Relaxed structures from a DFT study of Mg on Ta's site in LiTaO3 (R3c)

They can include metastable forms and reference structures, such as a clean host or a free molecule. Learned potentials proposed many of the starting structures, and made any amorphous part.

A periodic cell (Li38MgO114Ta37, charge +2, atomic moments summing to 0.9 μB), relaxed in r2SCAN:
190
Lattice="7.706 10.3812 4.6005 12.8434 -1.483 -4.6005 -5.1374 11.8642 -4.6005" pbc="T T T"
O 6.083 10.474 -7.631
O 8.616 11.85 -7.627
O 8.549 8.829 -7.407
Li 5.084 8.912 -7.067
Li 10.538 8.871 -6.934
Li 7.715 13.5 -6.876
Mg 7.481 10.949 -6.432
Ta 10.287 5.868 -6.194
Ta 2.587 10.357 -6.21
Ta 10.273 14.821 -6.175
O 8.108 8.933 -6.096
O 8.934 9.861 -5.438
O 11.715 9.108 -5.253
O 4.31 10.136 -5.262
O 12.196 3.014 -5.209
O 9.273 4.572 -5.224
O 6.818 5.72 -5.22
O 11.944 5.712 -5.232
O 9.675 7.373 -5.158
O 4.602 7.537 -5.211
O 1.616 9.066 -5.186
O -0.932 10.17 -5.209
O 1.937 11.889 -5.209
O 12.182 11.934 -5.202
O 4.132 13.505 -5.197
O 9.267 13.527 -5.209
O 11.92 14.622 -5.212
O 6.784 14.714 -5.197
O 9.652 16.383 -5.216
O 11.861 17.964 -5.2
O 6.907 12.078 -5.097
Li 10.274 2.943 -4.555
Li 2.515 7.359 -4.593
Li 12.859 7.412 -4.581
Li -0.027 11.849 -4.579
Li 12.721 16.267 -4.584
Li 5.11 11.859 -4.527
Li 7.723 16.315 -4.534
Li 7.823 7.192 -4.396
Li 10.35 12.079 -4.408
Ta 15.321 17.579 -4.055
Ta 10.274 -0.001 -3.878
Ta 7.705 4.401 -3.862
Ta 12.806 4.451 -3.855
Ta 0.013 8.871 -3.887
Ta 2.547 13.294 -3.918
Ta 7.639 13.318 -3.886
Ta -2.584 13.392 -3.89
Ta 12.869 13.365 -3.867
Ta 10.265 17.776 -3.87
Ta 10.312 8.79 -3.826
Ta 4.941 8.919 -3.778
O 6.158 7.651 -3.012
O 8.597 8.684 -2.97
O 5.779 10.433 -2.958
O 10.836 10.437 -3.013
O 1.012 16.468 -2.955
O 8.62 -0.199 -2.914
O 5.772 1.532 -2.932
O 10.93 1.518 -2.895
O 3.583 3.144 -2.938
O 8.708 3.101 -2.907
O 13.849 3.157 -2.903
O 6.059 4.245 -2.913
O 11.167 4.239 -2.916
O 3.216 6.027 -2.933
O 8.331 5.969 -2.927
O 13.467 5.979 -2.9
O 11.256 7.532 -2.869
O 1.003 7.56 -2.899
O -1.635 8.647 -2.926
O 13.727 8.678 -2.922
O 0.591 10.429 -2.902
O 16.03 10.422 -2.916
O 3.559 12.01 -2.92
O 8.721 12.047 -2.922
O 13.843 12.026 -2.923
O -1.588 12.064 -2.912
O 0.913 13.148 -2.907
O 11.214 13.146 -2.913
O 16.317 13.142 -2.908
O 3.235 14.848 -2.928
O -1.903 14.927 -2.94
O 8.343 14.938 -2.925
O 13.505 14.914 -2.92
O 6.114 16.495 -2.894
O 11.314 16.506 -2.902
O 16.408 16.475 -2.918
O 3.467 17.598 -2.907
O 8.63 17.617 -2.916
O 13.825 17.662 -2.872
O 10.915 19.342 -2.931
O 3.389 8.768 -2.847
O 6.045 13.192 -2.811
Li 7.695 1.478 -2.285
Li -0.016 5.917 -2.277
Li 5.144 5.941 -2.275
Li 15.415 5.917 -2.261
Li 7.697 10.387 -2.3
Li 12.822 10.388 -2.275
Li 10.26 14.845 -2.277
Li -0.022 14.858 -2.276
Li 10.235 5.885 -2.207
Li 2.478 10.437 -2.175
Li 5.171 14.837 -2.244
Li 15.417 14.802 -2.214
Li 7.676 19.263 -2.249
Ta 2.603 16.202 -1.67
Ta 0.005 2.982 -1.583
Ta 5.125 2.971 -1.574
Ta 7.694 7.433 -1.577
Ta 17.975 7.419 -1.571
Ta -0.02 11.908 -1.586
Ta 5.126 11.874 -1.568
Ta 10.254 11.872 -1.568
Ta 15.407 11.855 -1.566
Ta 7.712 16.274 -1.597
Ta 12.886 16.327 -1.562
Ta 5.137 20.791 -1.571
Ta 10.28 2.958 -1.544
Ta 2.513 7.365 -1.518
Ta 12.884 7.406 -1.531
O 1.682 2.787 -0.684
O 6.669 6.113 -0.665
O 17.325 8.957 -0.652
O 1.901 0.047 -0.597
O 4.136 1.637 -0.647
O 6.781 2.745 -0.62
O 4.484 4.502 -0.622
O 9.607 4.508 -0.622
O 1.566 6.046 -0.583
O 11.841 6.1 -0.589
O 4.205 7.222 -0.627
O 9.332 7.218 -0.626
O 14.521 7.227 -0.608
O 1.895 8.917 -0.585
O 12.19 8.932 -0.606
O 7.048 8.952 -0.626
O 4.101 10.542 -0.611
O 9.269 10.535 -0.628
O 14.405 10.529 -0.607
O 19.529 10.567 -0.647
O 1.6 11.627 -0.609
O 6.77 11.645 -0.619
O 11.917 11.62 -0.645
O 17.051 11.665 -0.628
O 4.453 13.376 -0.591
O 9.645 13.402 -0.612
O 14.747 13.39 -0.616
O 1.559 14.974 -0.638
O 6.677 15.001 -0.616
O 11.86 15.043 -0.603
O 4.195 16.111 -0.62
O 9.365 16.104 -0.626
O 1.83 17.762 -0.632
O 7.098 17.861 -0.635
O 4.112 19.469 -0.563
O 1.666 20.545 -0.593
Li 7.676 4.462 -0.044
Li 15.431 8.907 0.033
Li 12.822 13.341 0.039
Li 7.695 13.353 0.029
Li 5.197 17.796 0.014
Li 2.573 4.438 0.064
Li 5.128 8.903 0.054
Li 10.267 8.897 0.057
Li 2.541 13.319 0.069
Ta 5.122 5.939 0.721
Ta 10.267 5.934 0.733
Ta 2.559 10.365 0.741
Ta 7.703 10.392 0.723
Ta 12.847 10.379 0.725
Ta 5.114 14.805 0.723
Ta 10.273 14.855 0.73
O 3.494 5.75 1.69
O 5.787 7.466 1.676
O 10.883 7.467 1.699
O 3.569 9.048 1.694
O 8.708 9.069 1.683
O 13.85 9.056 1.712
O 6.064 10.169 1.69
O 11.195 10.174 1.696
O 8.349 11.924 1.667
O 6.142 13.51 1.669
O 8.623 14.65 1.669
O 5.781 16.343 1.674
Li 7.704 7.445 2.183
Li 5.138 11.864 2.344
Li 10.277 11.899 2.322
Li 7.651 10.445 4.529

A periodic cell (Li38MgO114Ta37, charge -3), relaxed in r2SCAN:
190
Lattice="7.706 10.3812 4.6005 12.8434 -1.483 -4.6005 -5.1374 11.8642 -4.6005" pbc="T T T"
Li 7.704 10.382 -8.95
O 8.374 8.919 -7.554
O 6.106 10.536 -7.554
O 8.64 11.693 -7.553
Li 5.261 8.934 -6.82
Li 10.185 8.989 -6.819
Li 7.678 13.23 -6.822
Ta 10.27 5.939 -6.18
Ta 2.577 10.383 -6.18
Mg 7.706 10.383 -6.197
Ta 10.273 14.824 -6.18
O 12.204 3.008 -5.228
O 9.27 4.601 -5.23
O 6.773 5.728 -5.231
O 11.923 5.715 -5.229
O 4.446 7.435 -5.207
O 9.635 7.432 -5.192
O 6.634 8.993 -5.185
O 11.889 9.032 -5.207
O 1.556 9.065 -5.228
O 9.446 10.148 -5.185
O -0.928 10.176 -5.228
O 4.188 10.187 -5.192
O 1.92 11.921 -5.231
O 12.205 11.902 -5.231
O 7.04 12.005 -5.184
O 4.144 13.519 -5.23
O 9.297 13.528 -5.192
O 11.932 14.626 -5.231
O 6.785 14.68 -5.207
O 9.642 16.369 -5.23
O 11.846 17.964 -5.227
Li 10.279 2.959 -4.558
Li 7.7 7.457 -4.625
Li 10.244 11.838 -4.62
Li -0.008 11.865 -4.558
Li 5.175 11.856 -4.621
Li 12.85 16.321 -4.557
Li 2.568 7.438 -4.545
Li 12.825 7.403 -4.545
Li 7.727 16.304 -4.545
Ta 12.878 4.447 -3.896
Ta 7.702 4.457 -3.886
Ta -0.02 8.87 -3.895
Ta 5.241 8.901 -3.94
Ta 10.222 8.988 -3.94
Ta 2.577 13.348 -3.886
Ta 7.656 13.258 -3.941
Ta 12.839 13.341 -3.886
Ta 10.26 17.828 -3.895
Ta 10.297 -0.037 -3.847
Ta -2.613 13.347 -3.847
Ta 15.434 17.836 -3.847
O 8.608 -0.197 -2.926
O 5.797 1.536 -2.927
O 10.914 1.543 -2.922
O 3.578 3.122 -2.928
O 8.704 3.137 -2.928
O 13.85 3.115 -2.92
O 6.056 4.249 -2.932
O 11.206 4.247 -2.936
O 3.213 5.957 -2.905
O 8.354 5.978 -2.919
O 13.506 5.973 -2.924
O 0.987 7.566 -2.923
O 6.124 7.55 -2.875
O 11.312 7.574 -2.923
O -1.66 8.696 -2.92
O 3.471 8.664 -2.924
O 8.626 8.691 -2.897
O 13.786 8.704 -2.905
O 0.644 10.421 -2.937
O 5.782 10.432 -2.896
O 10.951 10.43 -2.876
O 16.058 10.438 -2.93
O -1.553 12.025 -2.921
O 3.569 12.024 -2.919
O 8.713 12.025 -2.897
O 13.843 12.02 -2.932
O 0.933 13.142 -2.928
O 11.197 13.146 -2.919
O 6.044 13.168 -2.876
O 16.322 13.153 -2.927
O -1.907 14.892 -2.927
O 3.22 14.879 -2.933
O 8.336 14.91 -2.924
O 13.482 14.869 -2.929
O 0.999 16.46 -2.926
O 6.12 16.487 -2.904
O 11.27 16.48 -2.936
O 16.418 16.453 -2.926
O 3.483 17.588 -2.929
O 8.626 17.61 -2.923
O 13.759 17.579 -2.922
O 10.929 19.337 -2.921
Li 7.717 1.49 -2.269
Li 0.008 5.927 -2.258
Li 5.135 5.923 -2.254
Li 15.413 5.941 -2.257
Li 10.286 5.953 -2.294
Li 2.58 10.362 -2.295
Li 7.705 10.382 -2.298
Li 12.853 10.384 -2.253
Li 0 14.817 -2.268
Li 5.13 14.838 -2.253
Li 10.252 14.83 -2.294
Li 15.4 14.837 -2.269
Li 7.698 19.276 -2.257
Ta 0.006 2.957 -1.574
Ta 5.135 2.954 -1.574
Ta 10.3 2.978 -1.59
Ta 7.703 7.416 -1.588
Ta 12.79 7.422 -1.616
Ta 17.987 7.425 -1.574
Ta 2.602 7.459 -1.617
Ta -0.002 11.838 -1.589
Ta 5.141 11.867 -1.588
Ta 10.276 11.861 -1.588
Ta 15.425 11.869 -1.574
Ta 2.559 16.323 -1.574
Ta 7.728 16.264 -1.616
Ta 12.822 16.329 -1.589
Ta 5.127 20.763 -1.574
O 1.933 0.049 -0.624
O 4.153 1.638 -0.639
O 1.669 2.769 -0.644
O 6.795 2.769 -0.628
O 4.5 4.502 -0.628
O 9.624 4.509 -0.633
O 1.567 6.1 -0.632
O 6.716 6.084 -0.606
O 11.845 6.084 -0.612
O 4.221 7.207 -0.612
O 9.355 7.213 -0.619
O 14.486 7.206 -0.633
O 1.916 8.949 -0.614
O 7.061 8.944 -0.61
O 12.2 8.952 -0.613
O 17.32 8.961 -0.645
O 4.138 10.54 -0.618
O 9.276 10.542 -0.609
O 14.404 10.545 -0.627
O 19.544 10.549 -0.623
O 1.661 11.66 -0.632
O 6.785 11.662 -0.61
O 11.925 11.674 -0.607
O 17.057 11.676 -0.64
O 4.48 13.39 -0.608
O 9.628 13.395 -0.619
O 14.757 13.4 -0.628
O 1.569 14.979 -0.627
O 6.7 14.989 -0.612
O 11.836 14.98 -0.632
O 4.218 16.101 -0.628
O 9.36 16.116 -0.613
O 1.912 17.833 -0.641
O 7.069 17.843 -0.633
O 4.133 19.418 -0.644
O 1.644 20.551 -0.623
Li 7.713 4.446 0.038
Li 2.581 4.457 0.025
Li 5.136 8.899 0.035
Li 10.276 8.897 0.035
Li 15.4 8.905 0.025
Li 2.563 13.344 0.038
Li 7.708 13.349 0.036
Li 12.844 13.355 0.037
Li 5.139 17.782 0.025
Ta 5.142 5.934 0.721
Ta 10.272 5.934 0.714
Ta 2.571 10.384 0.714
Ta 7.706 10.382 0.719
Ta 12.841 10.385 0.722
Ta 5.136 14.827 0.722
Ta 10.276 14.828 0.714
O 3.494 5.736 1.676
O 5.789 7.466 1.676
O 10.916 7.472 1.668
O 3.58 9.058 1.669
O 8.703 9.055 1.68
O 13.836 9.058 1.677
O 6.058 10.184 1.679
O 11.191 10.18 1.677
O 8.358 11.91 1.679
O 6.139 13.502 1.678
O 8.623 14.618 1.668
O 5.788 16.354 1.676
Li 7.704 7.406 2.359
Li 5.131 11.871 2.359
Li 10.284 11.867 2.358

A periodic cell (Li16MgO48Ta15, charge +1), relaxed in r2SCAN:
80
Lattice="5.1374 -8.8982 0 -5.1374 -8.8982 0 -5.1374 -2.9661 -9.201" pbc="T T T"
Li -5.089 -11.908 -9.191
Li -2.753 -16.415 -9.144
Li -7.664 -16.303 -9.146
Ta -5.305 -6.232 -8.736
Ta -7.496 -10.396 -8.611
Ta -5.103 -14.831 -8.492
Ta -2.531 -10.409 -8.462
O -6.763 -15.061 -7.556
O -6.547 -11.716 -7.604
O -1.554 -11.748 -7.613
O -4.127 -16.19 -7.542
O -1.634 -15.041 -7.51
O -4.447 -13.33 -7.505
O -4.18 -10.562 -7.496
O -7.08 -8.884 -7.524
O -1.928 -8.831 -7.518
O -4.171 -7.207 -7.541
O -4.004 -19.844 -7.331
Li -7.34 -13.386 -6.893
Li -2.502 -13.372 -6.934
Li -5.129 -8.886 -6.815
Li -0.052 -8.877 -6.735
O -3.762 -3.328 -6.65
Ta -2.611 -16.318 -6.165
Ta -5.074 -11.835 -6.188
Ta -2.568 -7.393 -6.209
Mg -0.457 -11.756 -6.001
O -6.178 -13.14 -5.264
O -3.235 -5.778 -5.328
O -3.624 -17.646 -5.238
O -3.284 -14.821 -5.202
O -1.079 -13.341 -5.169
O -3.473 -12.055 -5.186
O -5.757 -10.331 -5.217
O -0.86 -10.132 -5.167
O -3.603 -8.677 -5.23
O -6.095 -7.635 -5.209
O -0.968 -7.53 -5.187
O -3.589 -3 -5.216
Li -5.155 -14.791 -4.677
Li -5.124 -5.931 -4.697
Li -2.54 -19.206 -4.594
Li -2.663 -10.323 -4.512
Ta -2.476 -13.381 -3.932
Ta -0.089 -8.993 -3.92
Ta -5.141 -8.866 -3.884
Ta -2.569 -4.512 -3.888
O -1.596 -5.809 -2.961
O -1.963 -2.92 -2.981
O -1.641 -18.028 -2.915
O 0.925 -13.566 -2.92
O -4.279 -13.54 -2.937
O -1.966 -11.848 -2.86
O -4.117 -10.195 -2.933
O 0.981 -10.241 -2.918
O -4.478 -7.35 -2.931
O 0.694 -7.383 -2.949
O -1.608 -14.716 -2.846
O -1.661 -9.077 -2.805
Li -5.145 -11.823 -2.696
Li -0.017 -11.888 -2.26
Li 2.608 -7.482 -2.254
Li -2.586 -7.42 -2.32
Ta 0.161 -6.015 -1.772
Ta -0.035 -14.84 -1.594
Ta -2.577 -10.394 -1.555
Ta 2.547 -10.388 -1.603
O 1.925 -8.851 -0.651
O -0.959 -7.303 -0.691
O -1.008 -16.168 -0.62
O -0.619 -13.303 -0.63
O 1.575 -11.73 -0.631
O -0.925 -10.609 -0.602
O 1.644 -6.114 -0.622
O -0.823 -4.566 -0.647
O -0.941 -1.722 -0.574
O -3.632 -11.67 -0.522
O -3.248 -8.898 -0.546
O -3.549 -6.235 -0.538
Li 5.064 -8.875 -0.011

A periodic cell (Li38MgO114Ta37, charge +2, atomic moments summing to 0.9 μB), relaxed in r2SCAN:
190
Lattice="7.706 10.3812 4.6005 12.8434 -1.483 -4.6005 -5.1374 11.8642 -4.6005" pbc="T T T"
O 6.132 10.499 -7.668
O 8.783 11.292 -7.272
Li 5.195 8.87 -6.96
Li 10.7 8.799 -6.889
Li 7.632 13.463 -6.661
O 9.218 10.165 -6.548
Ta 10.29 5.966 -6.226
Ta 2.633 10.36 -6.211
Ta 10.246 14.82 -6.182
Mg 7.094 10.557 -6.026
O 9.643 7.592 -5.33
O 11.791 9.117 -5.255
O 12.202 3.041 -5.236
O 9.273 4.652 -5.241
O 6.794 5.739 -5.231
O 11.893 5.772 -5.205
O 4.449 7.432 -5.203
O 6.642 8.936 -5.183
O 1.604 9.067 -5.224
O -0.921 10.176 -5.217
O 4.248 10.215 -5.219
O 9.22 10.431 -5.207
O 1.934 11.903 -5.233
O 12.192 11.912 -5.231
O 4.132 13.53 -5.233
O 9.238 13.531 -5.214
O 11.907 14.579 -5.246
O 6.783 14.742 -5.194
O 9.655 16.376 -5.225
O 11.854 17.951 -5.219
O 6.883 12.17 -5.149
Li 7.723 7.454 -4.659
Li 10.295 2.983 -4.563
Li 12.895 7.429 -4.613
Li 0.065 11.775 -4.577
Li 12.672 16.232 -4.571
Li 2.602 7.423 -4.533
Li 5.086 11.93 -4.477
Li 10.329 12.054 -4.467
Li 7.738 16.324 -4.532
Ta -2.337 13.358 -4.07
Ta 15.261 17.512 -4.143
Ta 2.57 13.287 -3.95
Ta 10.291 0.013 -3.882
Ta 7.768 4.477 -3.915
Ta 12.858 4.473 -3.89
Ta 0.071 8.868 -3.915
Ta 5.22 8.894 -3.908
Ta 7.647 13.329 -3.853
Ta 12.869 13.35 -3.874
Ta 10.281 17.79 -3.868
Ta 10.33 8.805 -3.836
O 5.798 1.545 -2.955
O -1.608 8.647 -2.967
O 8.635 8.707 -2.96
O 10.882 10.423 -2.98
O -1.462 12.017 -2.996
O 1.015 16.43 -2.952
O 8.626 -0.201 -2.935
O 10.938 1.538 -2.909
O 3.591 3.114 -2.926
O 8.714 3.148 -2.935
O 13.831 3.129 -2.919
O 11.19 4.248 -2.939
O 6.079 4.303 -2.927
O 3.232 5.957 -2.897
O 8.382 5.999 -2.929
O 13.491 5.985 -2.898
O 1.016 7.546 -2.925
O 11.265 7.529 -2.894
O 6.125 7.566 -2.858
O 3.481 8.663 -2.927
O 13.747 8.683 -2.928
O 0.654 10.412 -2.912
O 5.776 10.443 -2.897
O 16.05 10.429 -2.91
O 3.584 12.03 -2.926
O 8.703 12.029 -2.923
O 13.846 12.02 -2.918
O 11.202 13.13 -2.937
O 0.948 13.164 -2.92
O 16.319 13.157 -2.911
O -1.965 14.837 -2.925
O 3.273 14.841 -2.948
O 8.358 14.932 -2.92
O 13.493 14.883 -2.939
O 6.137 16.488 -2.895
O 11.303 16.468 -2.939
O 16.386 16.547 -2.929
O 3.483 17.579 -2.909
O 8.645 17.615 -2.917
O 13.8 17.609 -2.915
O 10.956 19.328 -2.921
O 6.052 13.202 -2.802
Li 7.737 1.487 -2.325
Li 0.023 5.933 -2.266
Li 15.433 5.908 -2.273
Li 5.135 5.987 -2.251
Li 2.6 10.345 -2.279
Li 7.713 10.382 -2.271
Li 12.838 10.39 -2.271
Li 10.276 14.824 -2.286
Li 7.698 19.273 -2.259
Li 10.277 5.894 -2.221
Li -0.028 14.845 -2.236
Li 5.193 14.841 -2.231
Li 15.404 14.836 -2.246
Ta 5.226 3.06 -1.685
Ta 2.61 16.151 -1.698
Ta -0.011 2.996 -1.588
Ta 10.302 2.994 -1.576
Ta 2.606 7.448 -1.596
Ta 7.71 7.42 -1.593
Ta 17.976 7.419 -1.569
Ta 0.062 11.91 -1.583
Ta 5.134 11.866 -1.553
Ta 10.269 11.866 -1.58
Ta 15.418 11.869 -1.565
Ta 7.734 16.288 -1.587
Ta 12.846 16.332 -1.56
Ta 5.142 20.764 -1.564
Ta 12.895 7.412 -1.543
O 4.222 1.617 -0.675
O 17.332 8.959 -0.66
O 1.767 17.703 -0.659
O 1.893 0.042 -0.564
O 6.8 2.765 -0.639
O 4.498 4.477 -0.629
O 9.62 4.527 -0.632
O 1.549 6.12 -0.62
O 6.73 6.105 -0.596
O 11.856 6.112 -0.591
O 4.229 7.188 -0.607
O 9.347 7.225 -0.589
O 14.524 7.232 -0.603
O 7.087 8.941 -0.6
O 12.199 8.939 -0.616
O 1.938 8.956 -0.616
O 4.134 10.542 -0.593
O 9.275 10.541 -0.622
O 14.41 10.545 -0.613
O 19.536 10.564 -0.643
O 11.917 11.63 -0.641
O 1.664 11.662 -0.603
O 6.783 11.664 -0.594
O 17.065 11.68 -0.629
O 4.474 13.395 -0.58
O 9.638 13.386 -0.619
O 14.771 13.411 -0.616
O 1.571 14.946 -0.648
O 6.694 15.02 -0.596
O 11.859 14.975 -0.627
O 4.193 16.124 -0.616
O 9.374 16.106 -0.602
O 7.098 17.865 -0.648
O 1.606 2.716 -0.53
O 4.108 19.504 -0.501
O 1.652 20.558 -0.543
Li 7.713 4.465 -0.05
Li 12.848 13.32 -0.053
Li 2.536 4.48 0.039
Li 5.156 8.894 0.042
Li 15.436 8.926 0.029
Li 7.708 13.369 0.028
Li 5.205 17.815 0.019
Li 10.267 8.902 0.05
Li 2.577 13.329 0.086
Ta 5.131 5.915 0.723
Ta 10.287 5.924 0.726
Ta 2.579 10.373 0.741
Ta 7.712 10.405 0.721
Ta 12.858 10.366 0.726
Ta 5.116 14.833 0.725
Ta 10.299 14.844 0.716
O 3.491 5.696 1.672
O 5.783 7.444 1.685
O 10.882 7.458 1.73
O 3.581 9.046 1.694
O 8.724 9.078 1.688
O 13.856 9.056 1.686
O 6.081 10.154 1.697
O 11.203 10.174 1.706
O 8.361 11.924 1.689
O 6.145 13.53 1.688
O 8.656 14.612 1.696
O 5.752 16.384 1.686
Li 7.714 7.424 1.776
Li 10.282 11.873 2.129
Li 5.132 11.862 2.343
Li 7.606 10.421 4.489

A periodic cell (Li16MgO48Ta15, charge +3, net moment 2 μB), relaxed in HSE06:
80
Lattice="5.1374 -8.8982 0 -5.1374 -8.8982 0 -5.1374 -2.9661 -9.201" pbc="T T T"
Li -5.116 -11.902 -9.154
Li -7.553 -16.414 -9.132
Ta -5.01 -6.171 -8.901
Ta -5.124 -14.791 -8.476
Ta -2.57 -10.403 -8.431
Ta -7.737 -10.334 -8.43
O -4.23 -19.276 -7.602
O -4.003 -16.005 -7.454
O -6.734 -15.066 -7.503
O -4.576 -13.222 -7.532
O -1.587 -11.688 -7.521
O -4.225 -10.571 -7.468
O -1.949 -8.82 -7.523
O -7.061 -8.731 -7.516
O -4.143 -7.186 -7.532
O -6.79 -11.649 -7.381
O -1.352 -14.719 -7.253
O -4.721 -4.599 -7.204
Li -5.177 -17.652 -7.017
Li -2.778 -13.13 -6.924
Li -5.133 -8.839 -6.875
Li -7.492 -13.449 -6.754
O -0.53 -13.995 -6.465
Mg -0.002 -11.441 -6.323
Ta -5.174 -11.808 -6.179
Ta -2.563 -7.432 -6.165
Ta -2.607 -16.399 -6.056
O -3.063 -14.726 -5.185
O -6.179 -13.134 -5.184
O -3.476 -12.144 -5.223
O -3.577 -8.705 -5.195
O -6.054 -7.623 -5.182
O -0.914 -7.618 -5.212
O -3.167 -5.845 -5.24
O -3.561 -17.657 -5.137
O -5.759 -10.325 -5.147
O -3.558 -3.084 -5.124
O -0.759 -10.288 -5.038
Li -2.623 -10.441 -4.641
Li -0.054 -5.978 -4.649
Li 2.608 -10.387 -4.454
Li -4.981 -6.114 -4.415
Ta -0.082 -9.001 -3.913
Ta -5.126 -8.894 -3.85
Ta -2.543 -4.496 -3.815
Ta -2.775 -13.337 -3.74
O 0.893 -13.537 -2.974
O -1.952 -11.81 -2.957
O -1.603 -18.028 -2.86
O -1.556 -14.575 -2.947
O -4.102 -10.196 -2.89
O -4.507 -7.341 -2.918
O 0.672 -7.339 -2.938
O -1.582 -5.802 -2.883
O -1.96 -2.923 -2.884
O -4.334 -13.493 -2.827
O 1.011 -10.191 -2.847
O -1.65 -9.005 -2.789
Li -5.22 -11.753 -2.626
Li -2.529 -16.335 -2.266
Li -0.031 -11.88 -2.311
Li -2.642 -7.348 -2.238
Ta -0.019 -14.822 -1.584
Ta -2.503 -10.279 -1.607
Ta 0.016 -6.163 -1.602
Ta 2.547 -10.368 -1.55
O -3.47 -11.794 -0.66
O -3.475 -6.185 -0.687
O -1.058 -16.089 -0.645
O -0.55 -13.29 -0.58
O -0.91 -10.609 -0.62
O 1.945 -8.843 -0.589
O -1.002 -7.329 -0.568
O 1.602 -6.112 -0.591
O -0.767 -4.509 -0.608
O -0.873 -1.74 -0.566
O 1.623 -11.686 -0.544
O -3.231 -8.938 -0.483
Li -0.072 -17.695 -0.063
Li 2.422 -13.44 -0.1

A periodic cell (Li16MgO48Ta15, charge +2, net moment 1 μB), relaxed in HSE06:
80
Lattice="5.1374 -8.8982 0 -5.1374 -8.8982 0 -5.1374 -2.9661 -9.201" pbc="T T T"
Li -2.702 -16.362 -9.178
Li -5.165 -11.906 -9.129
Li -2.538 -7.399 -9.13
Ta -5.237 -6.185 -8.648
Ta -5.141 -14.824 -8.486
Ta -2.584 -10.406 -8.482
Ta -7.743 -10.337 -8.416
O -4.229 -19.245 -7.571
O -1.63 -11.78 -7.649
O -4.058 -16.049 -7.494
O -6.759 -15.104 -7.509
O -4.568 -13.272 -7.512
O -4.218 -10.596 -7.484
O -1.9 -8.914 -7.481
O -7.048 -8.79 -7.502
O -4.129 -7.261 -7.511
O -1.557 -14.956 -7.436
O -6.732 -11.644 -7.427
O -4.287 -4.515 -7.374
Li -2.652 -13.353 -7.061
Li -5.084 -17.575 -6.911
Li -7.398 -13.388 -6.901
Li -5.142 -8.906 -6.837
Mg -0.272 -11.247 -6.441
Ta -5.132 -11.827 -6.17
Ta -2.561 -7.484 -6.175
Ta -2.522 -16.29 -6.142
O -4.683 -4.413 -6.134
O -3.916 -3.51 -5.478
O -3.575 -17.545 -5.183
O -3.08 -14.685 -5.189
O -6.205 -13.146 -5.212
O -3.459 -12.114 -5.197
O -5.764 -10.334 -5.175
O -3.573 -8.757 -5.188
O -6.036 -7.633 -5.176
O -0.914 -7.592 -5.211
O -3.146 -5.966 -5.158
O -0.814 -10.235 -5.015
Li -5.126 -14.892 -4.713
Li -2.623 -10.417 -4.496
Li -2.492 -19.055 -4.418
Li -5.021 -6.143 -4.396
Ta -0.095 -8.952 -3.897
Ta -5.111 -8.911 -3.852
Ta -2.526 -4.579 -3.812
Ta -2.79 -13.329 -3.728
O -1.561 -14.576 -2.97
O 0.898 -13.578 -2.969
O -2.035 -2.919 -3.005
O -1.621 -18.036 -2.901
O -1.971 -11.823 -2.902
O -4.122 -10.217 -2.876
O 1.014 -10.191 -2.924
O -4.519 -7.368 -2.902
O 0.657 -7.298 -2.923
O -4.353 -13.475 -2.812
O -1.644 -9.045 -2.766
O -1.6 -5.815 -2.842
Li -0.118 -2.856 -2.354
Li -2.517 -16.332 -2.341
Li -0.026 -11.867 -2.346
Li -2.639 -7.43 -2.18
Ta -0.013 -14.811 -1.57
Ta 2.515 -10.374 -1.576
Ta 0.021 -6.127 -1.56
Ta -2.579 -10.343 -1.521
O -1.068 -16.118 -0.681
O -3.491 -6.147 -0.66
O -0.625 -13.299 -0.596
O 1.551 -11.699 -0.612
O -0.95 -10.599 -0.576
O 1.888 -8.845 -0.647
O -1.003 -7.314 -0.566
O 1.62 -6.097 -0.576
O -0.762 -4.51 -0.59
O -0.944 -1.764 -0.632
O -3.608 -11.669 -0.534
O -3.248 -8.868 -0.524
Li -0.099 -17.759 -0.141
